Relaxed structures: Ni4CuAl5

One point defect at a time was put into Ni4CuAl5: Ni vacancy; Al-on-Ni antisite. The perfect cell has 30 atoms. Its lattice was held, and the atoms relaxed.

Ni4CuAl5 (P4/m), relaxed in PBEsol (VASP):
{"group": "P4/m", "cell": {"a": 6.477, "c": 2.846}, "sites": [["Al", "1d", 0.5, 0.5, 0.5], ["Al", "4k", 0.1012, 0.3088, 0.5], ["Cu", "1a", 0, 0, 0], ["Ni", "4j", 0.2027, 0.6052, 0]]}

A neutral Ni vacancy in Ni4CuAl5 (P4/m), 30-atom cell, relaxed in r2SCAN (VASP):
29
Lattice="6.4733 0 0 0 6.4733 0 0 0 8.5421" pbc="T T T"
Ni 2.528 1.296 0
Ni 1.329 3.922 0
Ni 3.906 5.213 0
Cu 0.011 6.437 0
Al 4.493 0.718 1.4
Al 0.62 2 1.41
Al 3.269 3.231 1.401
Al 5.797 4.418 1.39
Al 2.008 5.818 1.44
Ni 2.571 1.321 2.832
Ni 1.299 3.912 2.83
Ni 3.926 5.159 2.826
Cu 6.459 6.466 2.812
Ni 5.165 2.56 2.895
Al 4.472 0.637 4.271
Al 0.673 1.982 4.271
Al 3.221 3.251 4.271
Al 5.825 4.493 4.271
Al 1.995 5.821 4.271
Ni 5.165 2.56 5.647
Ni 2.571 1.321 5.71
Ni 1.299 3.912 5.712
Ni 3.926 5.159 5.716
Cu 6.459 6.466 5.73
Al 4.493 0.718 7.142
Al 0.62 2 7.132
Al 3.269 3.231 7.141
Al 2.008 5.818 7.102
Al 5.797 4.418 7.152

A neutral Ni vacancy in Ni4CuAl5 (P4/m), 30-atom cell, relaxed in PBEsol (VASP):
29
Lattice="6.477 0 0 0 6.477 0 0 0 8.5388" pbc="T T T"
Ni 2.525 1.296 0
Ni 1.331 3.928 0
Ni 3.909 5.219 0
Cu 0.013 6.437 0
Al 4.497 0.723 1.396
Al 0.616 2.002 1.407
Al 3.274 3.232 1.398
Al 5.799 4.415 1.387
Al 2.01 5.821 1.441
Ni 2.57 1.324 2.829
Ni 1.301 3.915 2.827
Ni 3.933 5.163 2.822
Cu 6.462 6.468 2.807
Ni 5.167 2.56 2.899
Al 4.473 0.636 4.269
Al 0.674 1.983 4.269
Al 3.222 3.254 4.269
Al 5.831 4.496 4.269
Al 1.997 5.824 4.269
Ni 5.167 2.56 5.64
Ni 2.57 1.324 5.71
Ni 1.301 3.915 5.712
Ni 3.933 5.163 5.717
Cu 6.462 6.468 5.731
Al 4.497 0.723 7.143
Al 0.616 2.002 7.132
Al 3.274 3.232 7.141
Al 2.01 5.821 7.098
Al 5.799 4.415 7.152

A neutral Al-on-Ni antisite in Ni4CuAl5 (P4/m), 30-atom cell, relaxed in r2SCAN (VASP):
30
Lattice="6.4733 0 0 0 6.4733 0 0 0 8.5421" pbc="T T T"
Cu -0.001 0.043 0
Ni 2.638 1.33 0
Al 5.141 2.581 0
Ni 1.236 3.902 0
Ni 3.939 5.077 0
Al 1.995 5.814 1.416
Al 4.454 0.552 1.478
Al 0.744 1.978 1.474
Al 3.135 3.27 1.489
Al 5.85 4.574 1.492
Ni 5.16 2.555 2.737
Cu 0.03 0.037 2.884
Ni 2.586 1.288 2.873
Ni 1.279 3.941 2.888
Ni 3.893 5.133 2.879
Al 4.501 0.668 4.271
Al 0.645 2.021 4.271
Al 3.247 3.209 4.271
Al 5.788 4.46 4.271
Al 2.008 5.82 4.271
Cu 0.03 0.037 5.658
Ni 2.586 1.288 5.669
Ni 1.279 3.941 5.654
Ni 3.893 5.133 5.663
Ni 5.16 2.555 5.805
Al 5.85 4.574 7.05
Al 4.454 0.552 7.064
Al 0.744 1.978 7.068
Al 3.135 3.27 7.053
Al 1.995 5.814 7.126

A neutral Al-on-Ni antisite in Ni4CuAl5 (P4/m), 30-atom cell, relaxed in PBEsol (VASP):
30
Lattice="6.477 0 0 0 6.477 0 0 0 8.5388" pbc="T T T"
Cu 0 0.044 0
Ni 2.639 1.331 0
Al 5.143 2.582 0
Ni 1.236 3.906 0
Ni 3.944 5.078 0
Al 1.996 5.818 1.416
Al 4.455 0.548 1.478
Al 0.746 1.979 1.474
Al 3.134 3.273 1.49
Al 5.855 4.58 1.494
Ni 5.163 2.554 2.728
Cu 0.03 0.039 2.886
Ni 2.588 1.288 2.873
Ni 1.279 3.946 2.889
Ni 3.895 5.134 2.88
Al 4.505 0.67 4.269
Al 0.644 2.024 4.269
Al 3.25 3.209 4.269
Al 5.789 4.459 4.269
Al 2.01 5.824 4.269
Ni 1.279 3.946 5.65
Cu 0.03 0.039 5.652
Ni 2.588 1.288 5.666
Ni 3.895 5.134 5.659
Ni 5.163 2.554 5.811
Al 3.134 3.273 7.049
Al 5.855 4.58 7.045
Al 4.455 0.548 7.06
Al 0.746 1.979 7.065
Al 1.996 5.818 7.123
